Relaxed structures: MgB2

In MgB2, every Mg atom was replaced by Al or Ti. Each began in the structure of MgB2, and the atoms and the lattice relaxed within its symmetry.

AlB2 (P6/mmm), held on the lattice of MgB2, relaxed in PBE (Quantum ESPRESSO):
{"group": "P6/mmm", "cell": {"a": 3.076, "c": 3.518}, "sites": [["Al", "1a", 0, 0, 0], ["B", "2d", "1/3", "2/3", 0.5]]}
